Relaxed structures: CsMgCl3

Biaxial strain was applied to CsMgCl3 in the (0001) plane. Positive strain is tensile. Indices refer to the conventional cell of the ordered crystal (P63/mmc). The atoms and the rest of the lattice relaxed, so that the only stress is the imposed one.

CsMgCl3 (P63/mmc), -1.2% biaxial strain in the (0001) plane, relaxed in PBE (VASP):
{"group": "P6_3/mmc", "cell": {"a": 7.358, "c": 6.271}, "sites": [["Cl", "6h", 0.1545, 0.3089, 0.25], ["Cs", "2d", "1/3", "2/3", 0.75], ["Mg", "2a", 0, 0, 0]]}

CsMgCl3 (P63/mmc), -2.4% biaxial strain in the (0001) plane, relaxed in PBE (VASP):
{"group": "P6_3/mmc", "cell": {"a": 7.268, "c": 6.284}, "sites": [["Cl", "6h", 0.1559, 0.3119, 0.25], ["Cs", "2d", "1/3", "2/3", 0.75], ["Mg", "2a", 0, 0, 0]]}

CsMgCl3 (P63/mmc), -3.6% biaxial strain in the (0001) plane, relaxed in PBE (VASP):
{"group": "P6_3/mmc", "cell": {"a": 7.179, "c": 6.298}, "sites": [["Cl", "6h", 0.1574, 0.3148, 0.25], ["Cs", "2d", "1/3", "2/3", 0.75], ["Mg", "2a", 0, 0, 0]]}

CsMgCl3 (P63/mmc), -3.6% biaxial strain in the (0001) plane, other dimensions held, relaxed in PBE (VASP):
{"group": "P6_3/mmc", "cell": {"a": 7.179, "c": 6.259}, "sites": [["Cl", "6h", 0.1576, 0.3153, 0.25], ["Cs", "2d", "1/3", "2/3", 0.75], ["Mg", "2a", 0, 0, 0]]}
